Monoclinic Ge2SSeTe2 from first principles

Ge2SSeTe2 was modelled from Hf2SSeTe2 (Pm; itself made from HfSTe by substitution) by replacing Hf by Ti, then replacing Ti by Ge.

Method
Structure relaxed by r2SCAN+rVV10 in our DFT code. Relaxed separately: rVV10 (our DFT code).

Computing times, on virtual CPUs of a shared AMD EPYC server
Method | k-points | One run
r2SCAN+rVV10 (our DFT code) | 5×9×6 | 1.7 min on 1 CPU
rVV10 (our DFT code) | 5×9×6 | 76 s on 1 CPU
rSCAN (VASP) | 5×9×6 | not given
MS-B86bl (VASP) | 5×9×6 | not given
HSE06 (our DFT code) | 4×7×5 | 3 min on 4 CPUs
One run is the wall time to compute the 6-atom cell from scratch, at fixed geometry with those k-points, plus any analysis of its bands, orbitals and charges, which differs between methods.

An atom moved by 1.2 Å as the cell relaxed, so its bonds may not be those that it was built with. The cell's proportions changed by 43% as it relaxed. The formation energy's elemental references include the S8 molecule. The density of states is a broadened average over interpolated bands, and can be 20% or more from the value at the Fermi level itself.

Properties
Formation energy (eV/atom): r2SCAN+rVV10 gives −0.076, rVV10 gives −0.103
Volume per atom (Å³): r2SCAN+rVV10 gives 28.52, rVV10 gives 29.66
Bulk modulus (GPa): rVV10 gives 21
Density of states at E_F (states/eV per atom): r2SCAN+rVV10 gives 0.06, rVV10 gives 0.09
Shear modulus (GPa): rVV10 gives 15
Highest phonon at Γ (cm⁻¹): r2SCAN+rVV10 gives 296, rVV10 gives 266

It has no band gap in r2SCAN+rVV10.

Stability
At 0 K, r2SCAN+rVV10 finds no imaginary vibration at the zone centre.

Structure
The crystal is monoclinic (Pm). Its primitive cell in POSCAR format:
Ge2SSeTe2
1.0
7.6465 0 -1.1501
0 3.8247 0
-0.9536 0 5.994
S Se Te Ge
1 1 2 2
Direct
0.2444 0 0.3565
0.241 0.5 0.8575
0.7664 0 0.9365
0.6214 0.5 0.5901
0.0767 0.5 0.1448
0.0502 0 0.6147